Relaxed structures: Ca2Ta2O7

In Ca2Ta2O7, one O atom in 28 (next to 4 Ca) was replaced by H or As. All runs used one cell of 44 atoms, in which the atoms and the lattice relaxed.

H substituting for O (next to 4 Ca) in Ca2Ta2O7 (Fd-3m), 1 in 28, spin-polarized, relaxed in r2SCAN (VASP):
{"group": "P-4m2", "cell": {"a": 7.394, "c": 10.457}, "sites": [["Ca", "4j", 0, 0.2594, 0.8674], ["Ca", "4k", 0.252, 0.5, 0.6231], ["H", "1a", 0, 0, 0], ["O", "1c", 0.5, 0.5, 0.5], ["O", "2e", 0, 0, 0.2947], ["O", "2f", 0.5, 0.5, 0.1895], ["O", "2g", 0, 0.5, 0.0529], ["O", "2g", 0, 0.5, 0.4361], ["O", "2g", 0, 0.5, 0.7467], ["O", "4h", 0.3038, 0.3038, 0], ["O", "4i", 0.1912, 0.1912, 0.5], ["O", "8l", 0.1949, 0.306, 0.2488], ["Ta", "4j", 0, 0.2481, 0.3747], ["Ta", "4k", 0.2492, 0.5, 0.125]]}

H substituting for O (next to 4 Ca) in Ca2Ta2O7 (Fd-3m), 1 in 28, spin-polarized, relaxed in PBEsol (VASP):
{"group": "P-4m2", "cell": {"a": 7.371, "c": 10.428}, "sites": [["Ca", "4j", 0, 0.2608, 0.8672], ["Ca", "4k", 0.2513, 0.5, 0.6219], ["H", "1a", 0, 0, 0], ["O", "1c", 0.5, 0.5, 0.5], ["O", "2e", 0, 0, 0.2977], ["O", "2f", 0.5, 0.5, 0.1881], ["O", "2g", 0, 0.5, 0.0503], ["O", "2g", 0, 0.5, 0.4399], ["O", "2g", 0, 0.5, 0.7467], ["O", "4h", 0.3021, 0.3021, 0], ["O", "4i", 0.1922, 0.1922, 0.5], ["O", "8l", 0.1946, 0.3062, 0.2491], ["Ta", "4j", 0, 0.249, 0.3744], ["Ta", "4k", 0.2489, 0.5, 0.1242]]}

As substituting for O (next to 4 Ca) in Ca2Ta2O7 (Fd-3m), 1 in 28, spin-polarized, relaxed in r2SCAN (VASP):
{"group": "P-4m2", "cell": {"a": 7.452, "c": 10.632}, "sites": [["As", "1a", 0, 0, 0], ["Ca", "4j", 0, 0.2628, 0.8376], ["Ca", "4k", 0.2577, 0.5, 0.6188], ["O", "1c", 0.5, 0.5, 0.5], ["O", "2e", 0, 0, 0.3181], ["O", "2f", 0.5, 0.5, 0.1943], ["O", "2g", 0, 0.5, 0.0624], ["O", "2g", 0, 0.5, 0.441], ["O", "2g", 0, 0.5, 0.7249], ["O", "4h", 0.3157, 0.3157, 0], ["O", "4i", 0.1931, 0.1931, 0.5], ["O", "8l", 0.1931, 0.3074, 0.2526], ["Ta", "4j", 0, 0.2526, 0.3762], ["Ta", "4k", 0.25, 0.5, 0.1238]]}

As substituting for O (next to 4 Ca) in Ca2Ta2O7 (Fd-3m), 1 in 28, spin-polarized, relaxed in PBEsol (VASP):
{"group": "P-4m2", "cell": {"a": 7.43, "c": 10.618}, "sites": [["As", "1a", 0, 0, 0], ["Ca", "4j", 0, 0.2594, 0.8333], ["Ca", "4k", 0.2586, 0.5, 0.6193], ["O", "1c", 0.5, 0.5, 0.5], ["O", "2e", 0, 0, 0.3174], ["O", "2f", 0.5, 0.5, 0.1957], ["O", "2g", 0, 0.5, 0.0652], ["O", "2g", 0, 0.5, 0.4418], ["O", "2g", 0, 0.5, 0.7246], ["O", "4h", 0.3158, 0.3158, 0], ["O", "4i", 0.1931, 0.1931, 0.5], ["O", "8l", 0.1938, 0.3066, 0.253], ["Ta", "4j", 0, 0.2531, 0.3764], ["Ta", "4k", 0.2504, 0.5, 0.1239]]}
